Relaxed structures: BaSeBr

In BaSeBr, every Br atom was replaced by Cl or I. Each began in the structure of BaSeBr, and the atoms and the lattice relaxed within its symmetry.

BaSeCl (Immm), relaxed in PBEsol (GPAW):
{"group": "Immm", "cell": {"a": 4.572, "b": 5.674, "c": 15.073}, "sites": [["Ba", "4i", 0, 0, 0.361], ["Cl", "4j", 0, 0.5, 0.2777], ["Se", "4g", 0, 0.2873, 0]]}

BaSeI (Immm), relaxed in PBEsol (GPAW):
{"group": "Immm", "cell": {"a": 4.6, "b": 6.724, "c": 15.364}, "sites": [["Ba", "4i", 0, 0, 0.3657], ["I", "4j", 0, 0.5, 0.3029], ["Se", "4g", 0, 0.3217, 0]]}

BaSeI (Immm), held on the lattice of BaSeBr, relaxed in HSE06 (VASP):
{"group": "Immm", "cell": {"a": 4.639, "b": 6.215, "c": 15.46}, "sites": [["Ba", "4i", 0, 0, 0.371], ["I", "4j", 0, 0.5, 0.2939], ["Se", "4g", 0, 0.3077, 0]]}

BaSeI (Immm), held on the lattice of BaSeBr, relaxed in PBEsol (GPAW):
{"group": "Immm", "cell": {"a": 4.587, "b": 6.081, "c": 15.265}, "sites": [["Ba", "4i", 0, 0, 0.3715], ["I", "4j", 0, 0.5, 0.2931], ["Se", "4g", 0, 0.3019, 0]]}

BaSeI (Immm), held on the lattice of BaSeBr, relaxed in r2SCAN (VASP):
{"group": "Immm", "cell": {"a": 4.646, "b": 6.18, "c": 15.458}, "sites": [["Ba", "4i", 0, 0, 0.3713], ["I", "4j", 0, 0.5, 0.294], ["Se", "4g", 0, 0.3053, 0]]}
